Computed properties of ZrAuZn (P63/mmc)

ZrAuZn was modelled from ZrAuGa (P63mc) by replacing Ga by Zn.

Method
Our DFT code relaxed the cell in r2SCAN, with our DFT code's soft PAW datasets, plane waves to 500 eV, Gaussian smearing of 0.1 eV. A copy was also relaxed with the hybrid HSE06 (our DFT code).

Computing times, on virtual CPUs of a shared Intel Xeon server
Method | k-points | One run
r2SCAN (our DFT code) | 9×9×6 | 39 s on 1 CPU
r2SCAN-L (VASP) | 9×9×6 | not given
r2SCAN+SOC (our DFT code) | 9×9×6 | 3.6 min on 1 CPU
HSEsol (our DFT code) | 7×7×5 | 47 s on 4 CPUs
HSE06 (our DFT code) | 7×7×5 | 57 s on 4 CPUs
One run is the wall time to compute the 6-atom cell from scratch, at fixed geometry with those k-points, plus any analysis of its bands, orbitals and charges, which differs between methods.

The plasma energy is the unscreened one, from the bands' slopes on the Fermi surface, which was sampled on a fine grid of its own, and not on the k-mesh. It is not the plasmon's energy, which is shifted by transitions between bands. Among metals that have been measured, Drude fits to optical data mostly come within 10% of such values for simple and noble metals. They are up to about 40% lower for transition metals and their compounds, and lower still for strongly correlated ones. The mean over directions is a root mean square, and can be far from the value in any one direction: here the values in the basal plane and along c differ by a factor of up to 2.2. Spin-orbit coupling can matter with Au: in tests on metals with 5d elements, it lowered the plasma energy by 5% typically and 17% at most. The resistivity is only the part that phonons cause in a perfect, ordered crystal, by the Boltzmann equation with harmonic phonons and no thermal expansion. In tests, half of 74 compounds measured 1.1 to 2 times r2SCAN's value, or 1.2 to 2.1 times PBEsol's, in part from their defects. A quarter measured more, carbides often several times as much, and a few about a third less than was computed. Spin-orbit coupling is left out, and can matter with Au: in tests with Ta, W, Re, Ir and Pt, leaving it out put the resistivity 4 to 36% low. The mean over directions is the inverse of the mean conductivity, and is near a polycrystal's value. HSE06 tends to make a metal's bands too wide and its moments too large, so a GGA is often nearer to measurement.

Properties
Property | Method and value
Formation energy (eV/atom) | r2SCAN gives −0.536, HSE06 gives −0.496
Volume per atom (Å³) | r2SCAN gives 17.54, HSE06 gives 17.65
Resistivity from phonons at 300 K (mean over directions), in μΩ cm | r2SCAN gives 26.5
Drude plasma energy (mean over directions), in eV | r2SCAN gives 5.37

It has no band gap in r2SCAN. It has none in HSEsol or HSE06 either.

Stability
At 0 K, r2SCAN finds no imaginary vibration in a supercell of 108 atoms.

Structure
The crystal is hexagonal, P63/mmc (No. 194), with a = 4.561 Å, c = 5.841 Å. Its sites are Zn 2c (1/3, 2/3, 1/4); Zr 2a (0, 0, 0); Au 2d (2/3, 1/3, 1/4).